Relaxed structures: Hf2PSe

The amount of As in Hf2PSe was varied, by putting it in place of one P atom in cells of 28 and 16 atoms. In each cell the atoms and the lattice relaxed.

Hf2PSe (R3m), relaxed in PBEsol (Quantum ESPRESSO):
{"group": "R3m", "cell": {"a": 3.602, "c": 19.586}, "sites": [["Hf", "3a", 0, 0, 0.8117], ["Hf", "3a", 0, 0, 0.9992], ["P", "3a", 0, 0, 0.4057], ["Se", "3a", 0, 0, 0.5741]]}

Hf2PSe (R3m), relaxed in LDA (VASP):
{"group": "R3m", "cell": {"a": 3.58, "c": 19.409}, "sites": [["Hf", "3a", 0, 0, 0.8119], ["Hf", "3a", 0, 0, 0.9991], ["P", "3a", 0, 0, 0.4057], ["Se", "3a", 0, 0, 0.574]]}

Hf2PSe (R3m), relaxed in SCAN+rVV10 (VASP):
{"group": "R3m", "cell": {"a": 3.614, "c": 19.526}, "sites": [["Hf", "3a", 0, 0, 0.1895], ["Hf", "3a", 0, 0, 0.9999], ["P", "3a", 0, 0, 0.5945], ["Se", "3a", 0, 0, 0.4254]]}

As substituting for P in Hf2PSe (R3m), 14.3% As, relaxed in r2SCAN (VASP):
{"group": "R3", "cell": {"a": 9.652, "c": 19.683}, "sites": [["As", "3a", 0, 0, 0.8313], ["Hf", "3a", 0, 0, 0.2373], ["Hf", "3a", 0, 0, 0.4296], ["Hf", "9b", 0.0485, 0.8079, 0.0955], ["Hf", "9b", 0.0491, 0.805, 0.9082], ["Hf", "9b", 0.1337, 0.4151, 0.427], ["Hf", "9b", 0.1408, 0.4257, 0.2385], ["P", "9b", 0.0469, 0.8094, 0.502], ["P", "9b", 0.1439, 0.4287, 0.8334], ["Se", "3a", 0, 0, 0.0022], ["Se", "9b", 0.0474, 0.8095, 0.6705], ["Se", "9b", 0.147, 0.4308, 0.003]]}

As substituting for P in Hf2PSe (R3m), 14.3% As, relaxed in PBEsol (Quantum ESPRESSO):
{"group": "R3", "cell": {"a": 9.532, "c": 19.708}, "sites": [["As", "3a", 0, 0, 0.8316], ["Hf", "3a", 0, 0, 0.2392], ["Hf", "3a", 0, 0, 0.4278], ["Hf", "9b", 0.0485, 0.8056, 0.9096], ["Hf", "9b", 0.0487, 0.8086, 0.0943], ["Hf", "9b", 0.134, 0.416, 0.4254], ["Hf", "9b", 0.1417, 0.4268, 0.2408], ["P", "9b", 0.0473, 0.8096, 0.5022], ["P", "9b", 0.1433, 0.4281, 0.8341], ["Se", "3a", 0, 0, 0.0017], ["Se", "9b", 0.0474, 0.8096, 0.6697], ["Se", "9b", 0.1471, 0.4307, 0.002]]}

As substituting for P in Hf2PSe (R3m), 14.3% As, relaxed in LDA (VASP):
{"group": "R3", "cell": {"a": 9.477, "c": 19.516}, "sites": [["As", "3a", 0, 0, 0.168], ["Hf", "3a", 0, 0, 0.5723], ["Hf", "3a", 0, 0, 0.7604], ["Hf", "9b", 0.0482, 0.2396, 0.4257], ["Hf", "9b", 0.051, 0.2497, 0.2412], ["Hf", "9b", 0.1389, 0.7152, 0.757], ["Hf", "9b", 0.142, 0.7152, 0.5725], ["P", "9b", 0.0482, 0.2383, 0.8325], ["P", "9b", 0.143, 0.714, 0.1646], ["Se", "3a", 0, 0, 0.9984], ["Se", "9b", 0.0496, 0.2362, 0.6647], ["Se", "9b", 0.143, 0.7141, 0.9971]]}

As substituting for P in Hf2PSe (R3m), 14.3% As, relaxed in SCAN+rVV10 (VASP):
{"group": "R3", "cell": {"a": 9.569, "c": 19.63}, "sites": [["As", "3a", 0, 0, 0.8312], ["Hf", "3a", 0, 0, 0.2377], ["Hf", "3a", 0, 0, 0.4289], ["Hf", "9b", 0.0488, 0.8078, 0.0952], ["Hf", "9b", 0.0491, 0.8057, 0.9084], ["Hf", "9b", 0.1338, 0.4151, 0.4266], ["Hf", "9b", 0.1409, 0.4259, 0.2394], ["P", "9b", 0.047, 0.8096, 0.5023], ["P", "9b", 0.1437, 0.4286, 0.8335], ["Se", "3a", 0, 0, 0.002], ["Se", "9b", 0.0474, 0.8094, 0.6703], ["Se", "9b", 0.1471, 0.4309, 0.0026]]}

As substituting for P in Hf2PSe (R3m), 25% As, relaxed in r2SCAN (VASP):
{"group": "R3m", "cell": {"a": 7.29, "c": 19.807}, "sites": [["As", "3a", 0, 0, 0.1007], ["Hf", "3a", 0, 0, 0.4985], ["Hf", "3a", 0, 0, 0.6874], ["Hf", "9b", 0.0256, 0.5128, 0.5024], ["Hf", "9b", 0.1701, 0.3402, 0.021], ["P", "9b", 0.0001, 0.5001, 0.0926], ["Se", "3a", 0, 0, 0.9312], ["Se", "9b", 0.1676, 0.3351, 0.2571]]}

As substituting for P in Hf2PSe (R3m), 25% As, relaxed in PBEsol (Quantum ESPRESSO):
{"group": "R3m", "cell": {"a": 7.208, "c": 19.796}, "sites": [["As", "3a", 0, 0, 0.5979], ["Hf", "3a", 0, 0, 0.187], ["Hf", "3a", 0, 0, 0.9998], ["Hf", "9b", 0.0188, 0.5094, 0.0033], ["Hf", "9b", 0.1707, 0.3414, 0.5195], ["P", "9b", 0.1669, 0.3338, 0.9264], ["Se", "3a", 0, 0, 0.4304], ["Se", "9b", 0.1676, 0.3352, 0.7582]]}

As substituting for P in Hf2PSe (R3m), 25% As, relaxed in LDA (VASP):
{"group": "R3m", "cell": {"a": 7.167, "c": 19.597}, "sites": [["As", "3a", 0, 0, 0.5976], ["Hf", "3a", 0, 0, 0.1868], ["Hf", "3a", 0, 0, 0.9999], ["Hf", "9b", 0.0179, 0.509, 0.0034], ["Hf", "9b", 0.1706, 0.3413, 0.5194], ["P", "9b", 0.1669, 0.3339, 0.9265], ["Se", "3a", 0, 0, 0.4303], ["Se", "9b", 0.1676, 0.3352, 0.7583]]}

As substituting for P in Hf2PSe (R3m), 25% As, relaxed in SCAN+rVV10 (VASP):
{"group": "R3m", "cell": {"a": 7.228, "c": 19.756}, "sites": [["As", "3a", 0, 0, 0.1013], ["Hf", "3a", 0, 0, 0.4987], ["Hf", "3a", 0, 0, 0.6866], ["Hf", "9b", 0.0273, 0.5137, 0.5028], ["Hf", "9b", 0.1693, 0.3386, 0.0207], ["P", "9b", 0.0001, 0.5001, 0.0922], ["Se", "3a", 0, 0, 0.9319], ["Se", "9b", 0.1675, 0.3351, 0.2572]]}
